Relaxed structures: Ti2Pt2SiGe

One point defect at a time was put into Ti2Pt2SiGe: Pt-on-Ti antisite (site 1 of 2); Pt-on-Ge antisite; Pt vacancy (next to 4 Ge and 4 Ti). The perfect cell has 24 atoms. Its lattice was held, and the atoms relaxed.

Ti2Pt2SiGe (P-4m2), relaxed in LDA (GPAW):
{"group": "P-4m2", "cell": {"a": 4.126, "c": 11.683}, "sites": [["Ge", "2g", 0, 0.5, 0.3737], ["Pt", "1a", 0, 0, 0], ["Pt", "1d", 0, 0, 0.5], ["Pt", "2f", 0.5, 0.5, 0.2449], ["Si", "2g", 0, 0.5, 0.8762], ["Ti", "2g", 0, 0.5, 0.1229], ["Ti", "2g", 0, 0.5, 0.627]]}

A neutral Pt-on-Ti antisite (site 1 of 2) in Ti2Pt2SiGe (P-4m2), 24-atom cell, relaxed in LDA (GPAW):
24
Lattice="-4.126 -4.126 0 4.126 -4.126 0 0 4.126 11.6833" pbc="T T T"
Ti 0 -4.126 0.003
Si -2.063 -2.063 0.008
Si 2.063 -2.063 0.008
Pt 0 0 0.128
Pt -1.957 -4.126 1.493
Pt 1.957 -4.126 1.493
Si 0 -4.126 2.935
Ti -2.063 -2.063 2.893
Ti 2.063 -2.063 2.893
Si 0 0 2.873
Pt 0 -6.198 4.324
Pt 0 -2.054 4.324
Ti 0 -4.126 5.805
Ge -2.063 -2.063 5.824
Ge 2.063 -2.063 5.824
Ti 0 0 5.815
Pt -2.06 0 7.297
Pt 2.06 0 7.297
Ge 0 -4.126 8.762
Ti -2.063 -2.063 8.787
Ti 2.063 -2.063 8.787
Ge 0 0 8.757
Pt 0 -2.033 10.252
Pt 0 2.033 10.252

A neutral Pt-on-Ge antisite in Ti2Pt2SiGe (P-4m2), 24-atom cell, relaxed in LDA (GPAW):
24
Lattice="-4.126 -4.126 0 4.126 -4.126 0 0 4.126 11.6833" pbc="T T T"
Ti 0 -4.126 0.025
Si -2.063 -2.063 0.007
Si 2.063 -2.063 0.021
Ti 0 0 0.025
Pt -2.063 -4.143 1.45
Pt 2.063 -4.109 1.45
Si 0 -4.126 2.878
Ti -2.063 -2.063 2.857
Ti 2.063 -2.063 2.931
Si 0 0 2.878
Pt 0.081 -6.189 4.25
Pt -0.081 -2.063 4.25
Ti 0 -4.126 5.818
Ge -2.063 -2.063 5.82
Pt 2.063 -2.063 5.83
Ti 0 0 5.818
Pt -2.063 -0.089 7.371
Pt 2.063 0.089 7.371
Ge 0 -4.126 8.808
Ti -2.063 -2.063 8.823
Ti 2.063 -2.063 8.754
Ge 0 0 8.808
Pt 0.015 -2.063 10.294
Pt -0.015 2.063 10.294

A neutral Pt vacancy (next to 4 Ge and 4 Ti) in Ti2Pt2SiGe (P-4m2), 24-atom cell, relaxed in LDA (GPAW):
{"group": "I-42m", "cell": {"a": 5.835, "c": 23.367}, "sites": [["Ge", "8i", 0.2458, 0.2458, 0.0605], ["Pt", "2b", 0, 0, 0.5], ["Pt", "4e", 0, 0, 0.2503], ["Pt", "8h", 0, 0.5, 0.125], ["Si", "8i", 0.2495, 0.2495, 0.8137], ["Ti", "8i", 0.2269, 0.2269, 0.9437], ["Ti", "8i", 0.2495, 0.2495, 0.1872]]}
